Relaxed structures: Hf4N5

In Hf4N5, one N atom in 20 (4-fold site) was replaced by B, C or P. All runs used one cell of 36 atoms, in which the atoms and the lattice relaxed.

Hf4N5 (I4/m), relaxed in HSE06:
{"group": "I4/m", "cell": {"a": 7.154, "c": 4.411}, "sites": [["Hf", "8h", 0.1024, 0.7107, 0], ["N", "2a", 0, 0, 0], ["N", "8h", 0.109, 0.6827, 0.5]]}

B substituting for N (4-fold site) in Hf4N5 (I4/m), 1 in 20, relaxed in r2SCAN:
{"group": "I4/m", "cell": {"a": 10.215, "c": 8.808}, "sites": [["B", "2a", 0, 0, 0], ["Hf", "8h", 0.0935, 0.8049, 0.5], ["Hf", "8h", 0.0953, 0.7986, 0], ["Hf", "16i", 0.0928, 0.3043, 0.249], ["N", "2b", 0, 0, 0.5], ["N", "4d", 0, 0.5, 0.25], ["N", "8h", 0.1013, 0.2821, 0.5], ["N", "8h", 0.1058, 0.2885, 0], ["N", "16i", 0.1049, 0.7828, 0.2513]]}

B substituting for N (4-fold site) in Hf4N5 (I4/m), 1 in 20, relaxed in PBEsol:
{"group": "I4/m", "cell": {"a": 10.117, "c": 8.803}, "sites": [["B", "2a", 0, 0, 0], ["Hf", "8h", 0.0936, 0.8039, 0.5], ["Hf", "8h", 0.0968, 0.7945, 0], ["Hf", "16i", 0.093, 0.3029, 0.2486], ["N", "2b", 0, 0, 0.5], ["N", "4d", 0, 0.5, 0.25], ["N", "8h", 0.102, 0.2848, 0.5], ["N", "8h", 0.1058, 0.2909, 0], ["N", "16i", 0.1048, 0.7858, 0.2505]]}

B substituting for N (4-fold site) in Hf4N5 (I4/m), 1 in 20, relaxed in HSE06:
{"group": "I4/m", "cell": {"a": 10.204, "c": 8.824}, "sites": [["B", "2a", 0, 0, 0], ["Hf", "8h", 0.0935, 0.8044, 0.5], ["Hf", "8h", 0.0956, 0.7978, 0], ["Hf", "16i", 0.0929, 0.3038, 0.2489], ["N", "2b", 0, 0, 0.5], ["N", "4d", 0, 0.5, 0.25], ["N", "8h", 0.1015, 0.2822, 0.5], ["N", "8h", 0.1061, 0.2888, 0], ["N", "16i", 0.1051, 0.7829, 0.2513]]}

C substituting for N (4-fold site) in Hf4N5 (I4/m), 1 in 20, relaxed in r2SCAN:
{"group": "I4/m", "cell": {"a": 10.19, "c": 8.792}, "sites": [["C", "2a", 0, 0, 0], ["Hf", "8h", 0.0926, 0.8056, 0], ["Hf", "8h", 0.094, 0.8053, 0.5], ["Hf", "16i", 0.093, 0.3049, 0.2499], ["N", "2b", 0, 0, 0.5], ["N", "4d", 0, 0.5, 0.25], ["N", "8h", 0.1015, 0.2835, 0.5], ["N", "8h", 0.1045, 0.2863, 0], ["N", "16i", 0.1046, 0.7838, 0.2511]]}

C substituting for N (4-fold site) in Hf4N5 (I4/m), 1 in 20, relaxed in PBEsol:
{"group": "I4/m", "cell": {"a": 10.098, "c": 8.791}, "sites": [["C", "2a", 0, 0, 0], ["Hf", "8h", 0.0933, 0.8034, 0], ["Hf", "8h", 0.0942, 0.8041, 0.5], ["Hf", "16i", 0.0933, 0.3036, 0.2499], ["N", "2b", 0, 0, 0.5], ["N", "4d", 0, 0.5, 0.25], ["N", "8h", 0.1019, 0.2856, 0.5], ["N", "8h", 0.1045, 0.2881, 0], ["N", "16i", 0.1046, 0.7859, 0.251]]}

C substituting for N (4-fold site) in Hf4N5 (I4/m), 1 in 20, relaxed in HSE06:
{"group": "I4/m", "cell": {"a": 10.178, "c": 8.807}, "sites": [["C", "2a", 0, 0, 0], ["Hf", "8h", 0.0928, 0.8051, 0], ["Hf", "8h", 0.0941, 0.8048, 0.5], ["Hf", "16i", 0.093, 0.3044, 0.2499], ["N", "2b", 0, 0, 0.5], ["N", "4d", 0, 0.5, 0.25], ["N", "8h", 0.1017, 0.2837, 0.5], ["N", "8h", 0.1046, 0.2865, 0], ["N", "16i", 0.1047, 0.7838, 0.2512]]}

P substituting for N (4-fold site) in Hf4N5 (I4/m), 1 in 20, relaxed in r2SCAN:
{"group": "I4/m", "cell": {"a": 10.256, "c": 8.834}, "sites": [["Hf", "8h", 0.0918, 0.8049, 0.5], ["Hf", "8h", 0.1022, 0.7855, 0], ["Hf", "16i", 0.0917, 0.3037, 0.2463], ["N", "2b", 0, 0, 0.5], ["N", "4d", 0, 0.5, 0.25], ["N", "8h", 0.1017, 0.2832, 0.5], ["N", "8h", 0.106, 0.2897, 0], ["N", "16i", 0.1055, 0.7817, 0.2509], ["P", "2a", 0, 0, 0]]}

P substituting for N (4-fold site) in Hf4N5 (I4/m), 1 in 20, relaxed in PBEsol:
{"group": "I4/m", "cell": {"a": 10.175, "c": 8.816}, "sites": [["Hf", "8h", 0.0925, 0.8041, 0.5], ["Hf", "8h", 0.1019, 0.7841, 0], ["Hf", "16i", 0.092, 0.3026, 0.2465], ["N", "2b", 0, 0, 0.5], ["N", "4d", 0, 0.5, 0.25], ["N", "8h", 0.1008, 0.2846, 0.5], ["N", "8h", 0.106, 0.291, 0], ["N", "16i", 0.1055, 0.7837, 0.2507], ["P", "2a", 0, 0, 0]]}

P substituting for N (4-fold site) in Hf4N5 (I4/m), 1 in 20, relaxed in HSE06:
{"group": "I4/m", "cell": {"a": 10.247, "c": 8.842}, "sites": [["Hf", "8h", 0.0919, 0.8044, 0.5], ["Hf", "8h", 0.1022, 0.7851, 0], ["Hf", "16i", 0.0918, 0.3033, 0.2462], ["N", "2b", 0, 0, 0.5], ["N", "4d", 0, 0.5, 0.25], ["N", "8h", 0.1016, 0.2832, 0.5], ["N", "8h", 0.1063, 0.2898, 0], ["N", "16i", 0.1056, 0.7818, 0.2508], ["P", "2a", 0, 0, 0]]}
